Relaxed structures: Si9Ge3N16

Biaxial strain was applied to Si9Ge3N16 in the (100) plane. Positive strain is tensile. Indices refer to the conventional cell of the ordered crystal (P1). On the hexagonal axes of the simpler crystal in which Si and Ge aren't told apart, (100) is of the type {0001}. The atoms and the rest of the lattice relaxed, so that the only stress is the imposed one.

Si9Ge3N16 (P1), relaxed in PBE:
28
Lattice="3.9475 -6.8703 -0.0001 3.9962 6.8703 0 -0.0345 -0.0145 5.7397" pbc="T T T"
N 3.888 2.248 0.819
Si 3.723 0.541 1.129
Ge 5.58 2.933 1.111
Si 2.575 3.343 1.136
N 5.193 -4.641 1.322
N 5.154 4.739 1.334
N 5.387 0.081 1.392
N 2.934 0.229 2.668
N 2.78 4.162 2.699
N 7.828 -0.069 2.823
Si 6.221 0.598 2.831
Ge 1.309 1.116 2.803
N 6.251 2.349 2.752
Si 4.267 5.103 2.807
N 3.961 -2.304 3.697
Si 2.583 -3.339 3.993
Si 5.558 -2.966 4
Si 3.721 -0.599 3.993
N 1.276 -2.156 4.199
N 5.351 -0.011 4.187
N 5.2 -4.651 4.261
N 2.777 -4.219 5.496
N 6.193 -2.434 5.553
N 2.911 -0.36 5.557
Si 4.274 -5.108 5.656
Si 1.343 -1.151 5.661
Ge 6.273 -0.588 5.688
N 0.074 0.041 5.669

Si9Ge3N16 (P1), -0.5% biaxial strain in the (100) plane, relaxed in PBE:
28
Lattice="3.9278 -6.8359 -0.0005 3.9762 6.8359 0.0002 -0.0345 -0.0142 5.7565" pbc="T T T"
N 3.868 2.236 0.818
Si 3.701 0.534 1.134
Ge 5.558 2.916 1.114
Si 2.561 3.332 1.14
N 5.16 -4.611 1.328
N 5.134 4.717 1.34
N 5.359 0.071 1.4
N 2.916 0.227 2.674
N 2.767 4.14 2.706
N 7.79 -0.068 2.832
Si 6.186 0.592 2.839
Ge 1.3 1.118 2.81
N 6.221 2.337 2.757
Si 4.251 5.077 2.815
N 3.942 -2.292 3.705
Si 2.568 -3.326 4.004
Si 5.536 -2.949 4.012
Si 3.698 -0.592 4.005
N 1.265 -2.149 4.213
N 5.322 -0.001 4.202
N 5.184 -4.631 4.277
N 2.762 -4.2 5.508
N 6.164 -2.42 5.567
N 2.897 -0.36 5.572
Si 4.257 -5.081 5.671
Si 1.335 -1.15 5.677
Ge 6.237 -0.579 5.704
N 0.073 0.041 5.686

Si9Ge3N16 (P1), -0.5% biaxial strain in the (100) plane, relaxed in r2SCAN:
28
Lattice="3.8945 -6.7779 -0.0011 3.9431 6.7782 0.002 -0.0334 -0.0131 5.7086" pbc="T T T"
N 3.839 2.219 0.812
Si 3.674 0.528 1.123
Ge 5.512 2.897 1.104
Si 2.536 3.302 1.13
N 5.112 -4.574 1.32
N 5.1 4.679 1.334
N 5.317 0.064 1.389
N 2.892 0.23 2.652
N 6.167 2.32 2.73
N 2.744 4.105 2.683
N 7.729 -0.064 2.809
Si 6.137 0.588 2.815
Ge 1.291 1.109 2.788
Si 4.216 5.035 2.793
N 3.909 -2.272 3.673
Si 2.543 -3.296 3.968
Si 5.49 -2.928 3.978
Si 3.672 -0.582 3.972
N 5.142 -4.597 4.241
N 1.248 -2.132 4.181
N 5.282 0.004 4.171
N 2.737 -4.162 5.463
N 6.111 -2.396 5.521
N 2.873 -0.354 5.525
Si 4.219 -5.039 5.625
Si 1.323 -1.139 5.631
N 0.068 0.039 5.639
Ge 6.184 -0.574 5.657

Si9Ge3N16 (P1), -1% biaxial strain in the (100) plane, relaxed in PBE:
28
Lattice="3.908 -6.8016 -0.0009 3.9562 6.8015 0.0004 -0.0345 -0.0139 5.7738" pbc="T T T"
N 3.848 2.224 0.818
Si 3.678 0.526 1.138
Ge 5.536 2.899 1.118
Si 2.548 3.321 1.143
N 5.126 -4.58 1.333
N 5.114 4.695 1.346
N 5.331 0.061 1.408
N 2.899 0.225 2.68
N 2.754 4.119 2.713
N 7.752 -0.067 2.841
Si 6.152 0.586 2.848
Ge 1.291 1.12 2.818
N 6.19 2.326 2.763
Si 4.235 5.051 2.822
N 3.924 -2.281 3.713
Si 2.554 -3.313 4.016
Si 5.514 -2.933 4.025
Si 3.674 -0.586 4.018
N 1.253 -2.141 4.228
N 5.293 0.008 4.217
N 1.26 2.19 4.294
N 2.747 -4.181 5.521
N 6.136 -2.405 5.582
N 2.882 -0.36 5.588
Si 4.241 -5.054 5.687
Si 1.326 -1.15 5.694
Ge 6.2 -0.57 5.72
N 0.071 0.04 5.703

Si9Ge3N16 (P1), -1% biaxial strain in the (100) plane, relaxed in r2SCAN:
28
Lattice="3.8749 -6.7439 -0.0016 3.9233 6.7442 0.0021 -0.0334 -0.0127 5.7256" pbc="T T T"
N 3.82 2.207 0.812
Si 3.651 0.52 1.128
Ge 5.489 2.88 1.108
Si 2.522 3.291 1.133
N 5.079 -4.544 1.326
N 5.08 4.657 1.34
N 5.289 0.054 1.397
N 2.875 0.228 2.658
N 6.137 2.309 2.735
N 2.731 4.084 2.689
N 7.691 -0.063 2.818
Si 6.103 0.582 2.824
Ge 1.282 1.11 2.796
Si 4.2 5.009 2.801
N 3.891 -2.26 3.681
Si 2.528 -3.284 3.98
Si 5.469 -2.912 3.991
Si 3.648 -0.576 3.984
N 1.236 -2.125 4.196
N 5.253 0.014 4.186
N 1.251 2.167 4.259
N 2.722 -4.142 5.476
N 6.082 -2.382 5.535
N 2.859 -0.354 5.54
Si 4.203 -5.012 5.641
Si 1.314 -1.139 5.648
Ge 6.148 -0.565 5.673
N 0.067 0.039 5.656

Si9Ge3N16 (P1), -1.5% biaxial strain in the (100) plane, relaxed in PBE:
28
Lattice="3.8883 -6.7672 -0.0015 3.9363 6.7672 0.0006 -0.0345 -0.0135 5.7917" pbc="T T T"
N 3.829 2.212 0.818
Si 3.655 0.519 1.143
Ge 5.513 2.882 1.122
Si 2.534 3.311 1.147
N 5.092 -4.55 1.339
N 5.302 0.051 1.417
N 5.095 4.673 1.353
N 2.882 0.223 2.686
N 2.741 4.097 2.72
N 7.713 -0.066 2.85
Ge 1.282 1.122 2.825
N 6.16 2.314 2.769
Si 4.219 5.024 2.83
Si 6.117 0.579 2.856
N 3.905 -2.27 3.721
Si 2.54 -3.301 4.028
Si 5.493 -2.916 4.039
Si 3.651 -0.579 4.031
N 1.241 -2.134 4.243
N 5.263 0.018 4.233
N 1.264 2.176 4.311
N 2.731 -4.161 5.534
N 6.107 -2.391 5.596
N 2.868 -0.36 5.605
Si 4.225 -5.027 5.703
Si 1.317 -1.149 5.711
Ge 6.164 -0.56 5.737
N 0.07 0.04 5.721

Si9Ge3N16 (P1), -1.5% biaxial strain in the (100) plane, relaxed in r2SCAN:
28
Lattice="3.8553 -6.7098 -0.0018 3.9035 6.7101 0.0021 -0.0333 -0.0126 5.7432" pbc="T T T"
N 3.8 2.195 0.811
Si 3.628 0.513 1.133
Ge 5.468 2.863 1.112
Si 2.509 3.281 1.137
N 5.045 -4.514 1.331
N 5.06 4.635 1.347
N 5.261 0.044 1.405
N 2.858 0.226 2.664
N 6.106 2.297 2.741
N 2.718 4.062 2.696
N 7.653 -0.063 2.827
Si 6.068 0.575 2.832
Ge 1.272 1.112 2.803
Si 4.185 4.982 2.809
N 3.872 -2.249 3.689
Si 2.514 -3.271 3.992
Si 5.447 -2.895 4.004
Si 3.625 -0.569 3.997
N 1.225 -2.118 4.211
N 5.224 0.023 4.201
N 1.255 2.152 4.275
N 2.707 -4.123 5.489
N 6.053 -2.368 5.55
N 2.845 -0.355 5.557
Si 4.187 -4.985 5.657
Si 1.306 -1.139 5.665
Ge 6.112 -0.556 5.689
N 0.066 0.038 5.674

Si9Ge3N16 (P1), -1.5% biaxial strain in the (100) plane, other dimensions held, relaxed in PBE:
28
Lattice="3.8883 -6.7672 0 3.9363 6.7672 0 -0.0339 -0.0143 5.7397" pbc="T T T"
N 3.827 2.211 0.797
Si 3.657 0.521 1.128
Ge 5.507 2.882 1.105
Si 2.535 3.307 1.133
N 5.091 -4.545 1.336
N 5.098 4.67 1.345
N 5.299 0.05 1.408
N 2.879 0.222 2.66
N 6.162 2.313 2.741
N 2.743 4.099 2.694
N 7.712 -0.068 2.83
Si 6.119 0.582 2.835
Ge 1.282 1.116 2.804
Si 4.216 5.024 2.809
N 3.906 -2.27 3.676
Si 2.543 -3.297 3.987
Si 5.49 -2.917 3.999
Si 3.654 -0.583 3.991
N 1.243 -2.139 4.209
N 5.26 0.021 4.202
N 1.269 2.177 4.277
N 2.733 -4.163 5.484
N 6.109 -2.39 5.546
N 2.867 -0.362 5.553
Si 4.222 -5.027 5.658
Si 1.319 -1.147 5.664
Ge 6.169 -0.564 5.69
N 0.073 0.04 5.675

Si9Ge3N16 (P1), -1.5% biaxial strain in the (100) plane, other dimensions held, relaxed in r2SCAN:
28
Lattice="3.8553 -6.7098 -0.0007 3.9034 6.7101 0.0018 -0.0328 -0.0132 5.6922" pbc="T T T"
N 3.799 2.194 0.791
Si 3.63 0.516 1.118
Ge 5.461 2.863 1.096
Si 2.51 3.277 1.123
N 5.044 -4.509 1.328
N 5.063 4.633 1.339
N 5.257 0.043 1.397
N 2.855 0.225 2.639
N 6.108 2.296 2.714
N 2.72 4.064 2.671
N 7.651 -0.064 2.808
Si 6.07 0.578 2.811
Ge 1.273 1.107 2.783
Si 4.182 4.982 2.788
N 3.873 -2.249 3.645
Si 2.517 -3.268 3.951
Si 5.444 -2.897 3.965
Si 3.629 -0.573 3.957
N 1.226 -2.122 4.178
N 5.221 0.026 4.171
N 1.258 2.154 4.242
N 2.709 -4.125 5.439
N 6.055 -2.367 5.5
N 2.843 -0.357 5.506
Si 4.184 -4.986 5.613
Si 1.308 -1.136 5.618
Ge 6.117 -0.559 5.644
N 0.068 0.039 5.629
